Relaxed structures: CdPbF6

In CdPbF6, every Cd atom was replaced by Mg or Zn. Each began in the structure of CdPbF6, and the atoms and the lattice relaxed within its symmetry.

CdPbF6 (R-3), relaxed in optPBE-vdW (VASP):
{"group": "R-3", "cell": {"a": 5.317, "c": 15.56}, "sites": [["Cd", "3b", 0, 0, 0.5], ["F", "18f", 0.0045, 0.68, 0.92], ["Pb", "3a", 0, 0, 0]]}

CdPbF6 (R-3), relaxed in r2SCAN+SOC (our DFT code):
{"group": "R-3", "cell": {"a": 5.306, "c": 15.325}, "sites": [["Cd", "3b", 0, 0, 0.5], ["F", "18f", 0.0099, 0.6888, 0.0797], ["Pb", "3a", 0, 0, 0]]}

CdPbF6 (R-3), relaxed in optB88-vdW (SIESTA):
{"group": "R-3", "cell": {"a": 5.226, "c": 15.425}, "sites": [["Cd", "3b", 0, 0, 0.5], ["F", "18f", 0.0056, 0.351, 0.4144], ["Pb", "3a", 0, 0, 0]]}

MgPbF6 (R-3), relaxed in optPBE-vdW (VASP):
{"group": "R-3", "cell": {"a": 5.182, "c": 14.409}, "sites": [["F", "18f", 0.011, 0.3606, 0.2479], ["Mg", "3b", 0, 0, 0.5], ["Pb", "3a", 0, 0, 0]]}

MgPbF6 (R-3), relaxed in r2SCAN+SOC (our DFT code):
{"group": "R-3", "cell": {"a": 5.18, "c": 14.161}, "sites": [["F", "18f", 0.0091, 0.3709, 0.2483], ["Mg", "3b", 0, 0, 0.5], ["Pb", "3a", 0, 0, 0]]}

MgPbF6 (R-3), relaxed in optB88-vdW (SIESTA):
{"group": "R-3", "cell": {"a": 5.088, "c": 14.445}, "sites": [["F", "18f", 0.0015, 0.6788, 0.4191], ["Mg", "3b", 0, 0, 0.5], ["Pb", "3a", 0, 0, 0]]}

ZnPbF6 (R-3), relaxed in optPBE-vdW (VASP):
{"group": "R-3", "cell": {"a": 5.185, "c": 14.607}, "sites": [["F", "18f", 0.0075, 0.6579, 0.2488], ["Pb", "3a", 0, 0, 0], ["Zn", "3b", 0, 0, 0.5]]}

ZnPbF6 (R-3), relaxed in r2SCAN+SOC (our DFT code):
{"group": "R-3", "cell": {"a": 5.168, "c": 14.317}, "sites": [["F", "18f", 0.0071, 0.6454, 0.2489], ["Pb", "3a", 0, 0, 0], ["Zn", "3b", 0, 0, 0.5]]}

ZnPbF6 (R-3), relaxed in optB88-vdW (SIESTA):
{"group": "R-3", "cell": {"a": 5.102, "c": 14.517}, "sites": [["F", "18f", 0.0028, 0.6595, 0.0851], ["Pb", "3a", 0, 0, 0], ["Zn", "3b", 0, 0, 0.5]]}

MgPbF6 (R-3), held on the lattice of CdPbF6, relaxed in r2SCAN (our DFT code):
{"group": "R-3", "cell": {"a": 5.311, "c": 15.331}, "sites": [["F", "18f", 0.0071, 0.5973, 0.2495], ["Mg", "3b", 0, 0, 0.5], ["Pb", "3a", 0, 0, 0]]}

MgPbF6 (R-3), held on the lattice of CdPbF6, relaxed in PBEsol (our DFT code):
{"group": "R-3", "cell": {"a": 5.475, "c": 15.078}, "sites": [["F", "18f", 0.0068, 0.5768, 0.2494], ["Mg", "3b", 0, 0, 0.5], ["Pb", "3a", 0, 0, 0]]}

MgPbF6 (R-3), held on the lattice of CdPbF6, relaxed in optPBE-vdW (VASP):
{"group": "R-3", "cell": {"a": 5.318, "c": 15.558}, "sites": [["F", "18f", 0.0083, 0.393, 0.249], ["Mg", "3b", 0, 0, 0.5], ["Pb", "3a", 0, 0, 0]]}

MgPbF6 (R-3), held on the lattice of CdPbF6, relaxed in r2SCAN+SOC (our DFT code):
{"group": "R-3", "cell": {"a": 5.305, "c": 15.324}, "sites": [["F", "18f", 0.007, 0.4089, 0.2495], ["Mg", "3b", 0, 0, 0.5], ["Pb", "3a", 0, 0, 0]]}

MgPbF6 (R-3), held on the lattice of CdPbF6, relaxed in optB88-vdW (SIESTA):
{"group": "R-3", "cell": {"a": 5.226, "c": 15.426}, "sites": [["F", "18f", 0.0097, 0.6407, 0.2487], ["Mg", "3b", 0, 0, 0.5], ["Pb", "3a", 0, 0, 0]]}
